Relaxed structures: CoPdZnO4

In CoPdZnO4, one Zn atom in 4 was replaced by Al or Cd. All runs used one cell of 28 atoms, in which the atoms and the lattice relaxed.

CoPdZnO4 (Imma), relaxed in r2SCAN:
{"group": "Imma", "cell": {"a": 5.754, "b": 5.835, "c": 8.723}, "sites": [["Co", "4c", 0.25, 0.25, 0.25], ["O", "8h", 0, 0.0309, 0.256], ["O", "8i", 0.2388, 0.25, 0.0319], ["Pd", "4a", 0, 0, 0], ["Zn", "4e", 0, 0.25, 0.6178]]}

Al substituting for Zn in CoPdZnO4 (Imma), 1 in 4, spin-polarized, relaxed in PBEsol (doubtful):
28
Lattice="-5.7274 0 0 0 -5.7256 0 0 0 8.8166" pbc="T T T"
Pd 0 -5.72 0.019
Pd 0 -2.868 0.019
O -4.374 -1.431 0.281
O -1.353 -1.431 0.281
Al -2.864 -4.294 0.959
O -2.864 -2.771 1.929
O -2.864 -0.092 1.929
Co -4.297 -1.431 2.16
Co -1.431 -1.431 2.16
O 0 -2.692 2.263
O 0 -0.171 2.263
Zn 0 -4.294 3.465
O -4.226 -1.431 4.034
O -1.502 -1.431 4.034
Pd -2.864 -2.861 4.402
Pd -2.864 -0.002 4.402
O -4.23 -4.294 4.784
O -1.497 -4.294 4.784
Zn 0 -1.431 5.395
O 0 -5.556 6.603
O 0 -3.032 6.603
O -2.864 -5.533 6.747
Co -4.288 -4.294 6.66
Co -1.44 -4.294 6.66
O -2.864 -3.055 6.747
Zn -2.864 -1.431 7.799
O -4.284 -4.294 8.615
O -1.443 -4.294 8.615

Cd substituting for Zn in CoPdZnO4 (Imma), 1 in 4, spin-polarized, relaxed in r2SCAN:
28
Lattice="-5.7678 0 0 0 -5.8741 0 0 0 8.8713" pbc="T T T"
O -4.385 -1.469 0.326
O -1.383 -1.469 0.326
Cd -2.884 -4.406 1.058
O 0 -2.766 2.27
O -2.884 -2.685 2.281
Co -4.334 -1.469 2.259
Co -1.433 -1.469 2.259
O -2.884 -0.252 2.281
O 0 -0.171 2.27
Zn 0 -4.406 3.386
O -4.265 -1.469 4.174
O -1.503 -1.469 4.174
Pd -2.884 -2.93 4.462
Pd -2.884 -0.007 4.462
O -4.25 -4.406 4.707
O -1.518 -4.406 4.707
Zn 0 -1.469 5.483
O 0 -5.692 6.553
Co -4.337 -4.406 6.61
Co -1.43 -4.406 6.61
O 0 -3.119 6.553
O -2.884 -5.695 6.708
O -2.884 -3.116 6.708
Zn -2.884 -1.469 7.826
O -4.463 -4.406 8.466
O -1.304 -4.406 8.466
Pd 0 -2.924 8.84
Pd 0 -0.013 8.84

Cd substituting for Zn in CoPdZnO4 (Imma), 1 in 4, spin-polarized, relaxed in PBEsol:
28
Lattice="-5.7552 0 0 0 -5.8346 0 0 0 8.8744" pbc="T T T"
O -4.37 -1.459 0.37
O -1.386 -1.459 0.37
Cd -2.878 -4.376 1.033
O -2.878 -2.676 2.341
O 0 -2.723 2.313
Co -4.328 -1.459 2.289
Co -1.427 -1.459 2.289
O -2.878 -0.241 2.341
O 0 -0.194 2.313
Zn 0 -4.376 3.388
O -4.254 -1.459 4.194
O -1.501 -1.459 4.194
Pd -2.878 -2.91 4.466
Pd -2.878 -0.008 4.466
O -4.24 -4.376 4.692
O -1.516 -4.376 4.692
Zn 0 -1.459 5.485
O 0 -5.632 6.513
O 0 -3.12 6.513
O -2.878 -5.661 6.644
Co -4.332 -4.376 6.582
Co -1.423 -4.376 6.582
O -2.878 -3.091 6.644
Zn -2.878 -1.459 7.861
O -4.447 -4.376 8.427
O -1.308 -4.376 8.427
Pd 0 -2.904 8.845
Pd 0 -0.014 8.845
